Relaxed structures: Mo4SSe5Te2

In Mo4SSe5Te2, a fraction x of the Mo atoms was replaced by Hf. Every composition used one cell of 12 atoms with 4 of these sites, and the atoms and the lattice relaxed.

Mo4SSe5Te2 (Pm), relaxed in r2SCAN+rVV10:
{"group": "Pm", "cell": {"a": 5.793, "b": 3.345, "c": 13.297, "beta": 90.02}, "sites": [["Mo", "1a", 0.6626, 0, 0.2643], ["Mo", "1a", 0.9998, 0, 0.744], ["Mo", "1b", 0.171, 0.5, 0.2646], ["Mo", "1b", 0.5, 0.5, 0.7444], ["S", "1b", 0.5005, 0.5, 0.375], ["Se", "1a", 0.6659, 0, 0.6203], ["Se", "1a", 0.667, 0, 0.8678], ["Se", "1a", 0.9998, 0, 0.3868], ["Se", "1b", 0.1664, 0.5, 0.8677], ["Se", "1b", 0.1671, 0.5, 0.6204], ["Te", "1a", 0.9996, 0, 0.1239], ["Te", "1b", 0.5003, 0.5, 0.1206]]}

Mo4SSe5Te2 (Pm), relaxed in rVV10:
{"group": "Pm", "cell": {"a": 5.884, "b": 3.398, "c": 13.325, "beta": 90.01}, "sites": [["Mo", "1a", 0.6623, 0, 0.2648], ["Mo", "1a", 0.9997, 0, 0.7438], ["Mo", "1b", 0.1714, 0.5, 0.2651], ["Mo", "1b", 0.5, 0.5, 0.7441], ["S", "1b", 0.5005, 0.5, 0.3765], ["Se", "1a", 0.6657, 0, 0.6181], ["Se", "1a", 0.6669, 0, 0.8694], ["Se", "1a", 0.9998, 0, 0.3891], ["Se", "1b", 0.1663, 0.5, 0.8694], ["Se", "1b", 0.1672, 0.5, 0.6183], ["Te", "1a", 0.9997, 0, 0.1225], ["Te", "1b", 0.5005, 0.5, 0.1188]]}

HfMo3SSe5Te2 (Pm), relaxed in rVV10:
{"group": "Pm", "cell": {"a": 6.058, "b": 3.477, "c": 13.145, "beta": 90.34}, "sites": [["Hf", "1a", 0.0154, 0, 0.2559], ["Mo", "1a", 0.6594, 0, 0.735], ["Mo", "1b", 0.1701, 0.5, 0.7346], ["Mo", "1b", 0.4975, 0.5, 0.2557], ["S", "1b", 0.497, 0.5, 0.6255], ["Se", "1a", 0.6567, 0, 0.1299], ["Se", "1a", 0.6574, 0, 0.3816], ["Se", "1a", 0.9951, 0, 0.6125], ["Se", "1b", 0.1739, 0.5, 0.1221], ["Se", "1b", 0.1784, 0.5, 0.3888], ["Te", "1a", 0.999, 0, 0.877], ["Te", "1b", 0.5002, 0.5, 0.8813]]}

Hf2Mo2SSe5Te2 (Pm), relaxed in rVV10:
{"group": "Pm", "cell": {"a": 6.24, "b": 3.511, "c": 13.219, "beta": 90.34}, "sites": [["Hf", "1a", 0.0044, 0, 0.2578], ["Hf", "1a", 0.6522, 0, 0.7245], ["Mo", "1b", 0.1749, 0.5, 0.7363], ["Mo", "1b", 0.5006, 0.5, 0.2575], ["S", "1b", 0.489, 0.5, 0.6163], ["Se", "1a", 0.0127, 0, 0.6132], ["Se", "1a", 0.6536, 0, 0.1326], ["Se", "1a", 0.6552, 0, 0.3825], ["Se", "1b", 0.1747, 0.5, 0.1285], ["Se", "1b", 0.1793, 0.5, 0.3864], ["Te", "1a", 0.0065, 0, 0.8763], ["Te", "1b", 0.4968, 0.5, 0.8882]]}

Hf3MoSSe5Te2 (Pm), relaxed in rVV10:
{"group": "Pm", "cell": {"a": 6.335, "b": 3.655, "c": 13.168, "beta": 90.02}, "sites": [["Hf", "1a", 0.0001, 0, 0.2537], ["Hf", "1a", 0.6446, 0, 0.7253], ["Hf", "1b", 0.4996, 0.5, 0.2633], ["Mo", "1b", 0.1788, 0.5, 0.7342], ["S", "1b", 0.4926, 0.5, 0.6177], ["Se", "1a", 0.0136, 0, 0.6163], ["Se", "1a", 0.6637, 0, 0.1301], ["Se", "1a", 0.6705, 0, 0.3886], ["Se", "1b", 0.1643, 0.5, 0.3861], ["Se", "1b", 0.1685, 0.5, 0.1275], ["Te", "1a", 0.0093, 0, 0.8728], ["Te", "1b", 0.4943, 0.5, 0.8844]]}

Hf4SSe5Te2 (Pm), relaxed in r2SCAN+rVV10:
{"group": "Pm", "cell": {"a": 6.398, "b": 3.696, "c": 13.352, "beta": 90.02}, "sites": [["Hf", "1a", 0.6635, 0, 0.2693], ["Hf", "1a", 0.9997, 0, 0.7445], ["Hf", "1b", 0.1703, 0.5, 0.2673], ["Hf", "1b", 0.4997, 0.5, 0.7427], ["S", "1b", 0.5003, 0.5, 0.3735], ["Se", "1a", 0.0008, 0, 0.3858], ["Se", "1a", 0.6662, 0, 0.8672], ["Se", "1a", 0.6662, 0, 0.6192], ["Se", "1b", 0.1662, 0.5, 0.6199], ["Se", "1b", 0.1668, 0.5, 0.8679], ["Te", "1a", 0.9993, 0, 0.1229], ["Te", "1b", 0.501, 0.5, 0.1198]]}

Hf4SSe5Te2 (Pm), relaxed in rVV10:
{"group": "Pm", "cell": {"a": 6.472, "b": 3.74, "c": 13.296, "beta": 90.1}, "sites": [["Hf", "1a", 0.6641, 0, 0.2718], ["Hf", "1a", 0.9989, 0, 0.749], ["Hf", "1b", 0.1716, 0.5, 0.2674], ["Hf", "1b", 0.4989, 0.5, 0.7372], ["S", "1b", 0.5011, 0.5, 0.3761], ["Se", "1a", 0.0027, 0, 0.3888], ["Se", "1a", 0.6626, 0, 0.868], ["Se", "1a", 0.6677, 0, 0.6146], ["Se", "1b", 0.1619, 0.5, 0.6183], ["Se", "1b", 0.1693, 0.5, 0.8714], ["Te", "1a", 0.9989, 0, 0.1202], ["Te", "1b", 0.5023, 0.5, 0.1172]]}
